Relaxed structures: MgCdSe2

Films of MgCdSe2 with (110) faces were cut to different thicknesses. Each has the bulk's composition, and bare surfaces. The in-plane lattice was held at the bulk's, and all atoms relaxed.

The (110) surface of MgCdSe2 (I-42d), 12.7 Å film, relaxed in PBEsol (VASP):
24
Lattice="7.3726 0 0 -2.4879 6.9402 0 0 0 23.6956" pbc="T T F"
Se 2.4 6.047 6.301
Se -0.033 2.676 6.402
Mg 2.182 3.656 7.049
Cd 7.079 0.212 7.068
Mg -1.174 3.425 8.549
Cd 1.29 6.864 8.518
Se 3.776 2.569 8.676
Se -1.196 5.989 8.768
Se 0.028 2.52 10.676
Se 2.524 6.059 10.757
Cd 2.517 3.414 10.862
Mg -2.41 6.886 10.862
Cd -1.17 3.414 12.834
Mg 1.276 6.886 12.834
Se -1.162 6.059 12.938
Se 3.715 2.52 13.019
Se 2.49 5.989 14.927
Se 0.09 2.569 15.019
Mg 2.512 3.425 15.146
Cd -2.397 6.864 15.178
Cd 3.393 0.212 16.627
Mg 5.869 3.656 16.646
Se 3.653 2.676 17.293
Se -1.286 6.047 17.394

The (110) surface of MgCdSe2 (I-42d), 17.0 Å film, relaxed in PBEsol (VASP):
32
Lattice="7.3726 0 0 -2.4879 6.9402 0 0 0 27.939" pbc="T T F"
Se 2.377 6.064 6.309
Se -0.054 2.692 6.398
Mg 2.165 3.667 7.038
Cd 7.061 0.229 7.061
Cd 1.274 6.872 8.534
Mg -1.19 3.438 8.55
Se 3.761 2.58 8.661
Se -1.216 6.003 8.758
Se 0.006 2.538 10.682
Cd 2.495 3.429 10.836
Se 2.5 6.074 10.779
Mg -2.434 6.904 10.842
Cd -1.184 3.429 12.857
Se -1.173 6.068 12.905
Mg 1.259 6.894 12.873
Se 3.711 2.521 12.98
Se 0.071 2.598 15.034
Se 2.467 5.992 14.959
Mg 2.503 3.424 15.066
Cd -2.428 6.899 15.082
Mg -1.19 3.434 17.097
Cd 1.251 6.899 17.103
Se 3.744 2.604 17.16
Se -1.238 6.008 17.257
Se 0.028 2.533 19.181
Se 2.517 6.05 19.278
Cd 2.518 3.402 19.405
Mg -2.434 6.908 19.389
Mg 3.409 0.197 20.901
Cd 5.817 3.699 20.878
Se -1.298 6.162 21.541
Se 3.621 2.594 21.63
